ZnNi5 (Cmmm)

This crystal was built from MgNi5 (Cmmm) by replacing Mg by Zn.

How was it computed?
VASP relaxed the cell in PBEsol, with PBE PAW potentials (Ni, Zn), a 450 eV cutoff, Gaussian smearing of 0.1 eV. That geometry also served for the hybrid HSE06 (our DFT code). A copy was also relaxed with the machine-learned potential SevenNet-0.

Computing times, on virtual CPUs of a shared AMD EPYC server
Method | k-points | One run
PBEsol (VASP) | 12×12×11 | not given
r2SCAN (our DFT code) | 12×12×11 | 68 s on 2 CPUs
HSE06 (our DFT code) | 10×10×9 | 78 s on 16 CPUs
SevenNet-0 | n/a | under 1 s on 1 CPU
PBEsol+DMFT (w2dynamics) | 10×10×10 | not given
One run is the wall time to compute the 6-atom cell from scratch, at fixed geometry with those k-points, plus any analysis of its bands, orbitals and charges, which differs between methods. DMFT's k-points and times are for primitive cells, which can have fewer atoms, and one run covers its bands and all the iterations of its loop.

The anisotropy is the energy with the spins across an axis, as a mean over such directions, less that with them along it. Here that axis is the orthorhombic axis of 10.49 Å. It is the spin-orbit part alone, with no dipolar or shape energy, for a perfectly ordered crystal at 0 K, from the magnetic force theorem on a finer k-mesh than the one listed (in the first method, 19×19×19). In tests on 17 metals, PBEsol gave the measured sign for 16, but came within a factor of two for only 10. HSE06 tends to make a metal's bands too wide and its moments too large, so a GGA is often nearer to measurement. Bulk ZnNi5 was computed with parallel spins. At its relaxed geometry under PBEsol, the lower of two antiparallel starts ends about 25 meV per magnetic atom higher, and no other order was tried.

Where are the atoms?
The crystal is orthorhombic (Cmmm). Its primitive cell in extended XYZ format, in Å:
6
Lattice="1.7512 -5.2448 0 1.7512 5.2448 0 0 0 3.4961" pbc="T T T"
Zn 0 0 0
Ni 1.751 0 1.748
Ni 1.751 -1.77 0
Ni 1.751 1.77 0
Ni 1.751 -3.464 1.748
Ni 1.751 3.464 1.748

What does the calculation predict?
Method | Formation energy (eV/atom) | Spin moment per atom (μB) | Volume per atom (Å³) | Magnetocrystalline anisotropy (positive for an easy axis), in meV/atom
PBEsol | −0.086 | 0.31 | 10.70 | −0.009
HSE06 | n/a | 0.57 | n/a | n/a
SevenNet-0 | −0.076 | n/a | 11.17 | n/a

It has no band gap in PBEsol, and the states at the Fermi level are mainly Ni d. It has none in HSE06 either. Dynamical mean-field theory (PBEsol+DMFT in w2dynamics; U = 8.5 eV and J = 0.93 eV on Ni d) describes the paramagnet at 600 K. Such results depend on U and J. The paramagnet is a Fermi liquid. It has a mass enhancement of 2.1 and no large unscreened d moment.

What is known of its stability?
At 0 K, PBEsol in our DFT code finds no imaginary vibration at the zone centre.